Rh2CuAl (P4/mmm)

Rh2CuAl was derived from Pt2CuAl (P4/mmm) by replacing Pt by Rh.

How was it computed?
PBEsol: plane-wave DFT (Quantum ESPRESSO), gave the structure
PET-OMAD-S: machine-learned potential, relaxed for itself

Computing times, on virtual CPUs of a shared Intel Xeon server
Method | k-points | One run
PBEsol (Quantum ESPRESSO) | 9×9×10 | 1.8 min on 1 CPU
r2SCAN (VASP) | 9×9×10 | not given
PET-OMAD-S | n/a | under 1 s on 1 CPU
One run is the wall time to compute the 4-atom cell from scratch, at fixed geometry with those k-points, plus any analysis of its bands, orbitals and charges, which differs between methods.

The cell's proportions changed by 25% as it relaxed. The thermal expansion is from quasi-harmonic theory to first order, for the perfect crystal. Against 85 measured crystals, PBEsol's mean coefficient was typically 8% off in insulators and 12% in metals, mostly too low, and one time in ten a quarter off or more. The phonons were computed in supercells, with k-meshes of their own and a smearing of 0.3 eV. The learned potential's expansion is only a rough guide: typically 10% off PBEsol's, and at times a third or more. A metal's electrons add a small part, which the learned potential leaves out. The heat capacity is that of harmonic phonons and any free electrons at the static lattice, with the work of expansion. Against 97 measured crystals, PBEsol's heat capacity was typically 1.5% off, and one time in ten 5% or more.

Where are the atoms?
data_Rh2CuAl
_symmetry_space_group_name_H-M 'P4/mmm'
_symmetry_Int_Tables_number 123
_cell_length_a 4.165
_cell_length_b 4.165
_cell_length_c 2.955
_cell_angle_alpha 90
_cell_angle_beta 90
_cell_angle_gamma 90
loop_
_atom_site_label
_atom_site_fract_x
_atom_site_fract_y
_atom_site_fract_z
Al1 0 0 0
Cu1 0.5 0.5 0
Rh1 0 0.5 0.5

What does the calculation predict?
Method | Formation energy (eV/atom) | Volume per atom (Å³) | Mean linear thermal expansion coefficient at 300 K (10⁻⁶/K) | Heat capacity at constant pressure at 300 K (J/(K·mol of atoms))
PBEsol | −0.517 | 12.81 | 9.11 | 23.8
PET-OMAD-S | −0.516 | 12.75 | 10.58 | 23.3

It has no band gap in PBEsol, and the states at the Fermi level are mainly Rh d and Cu d.

What is known of its stability?
At 0 K, PBEsol finds no imaginary vibration at the zone centre.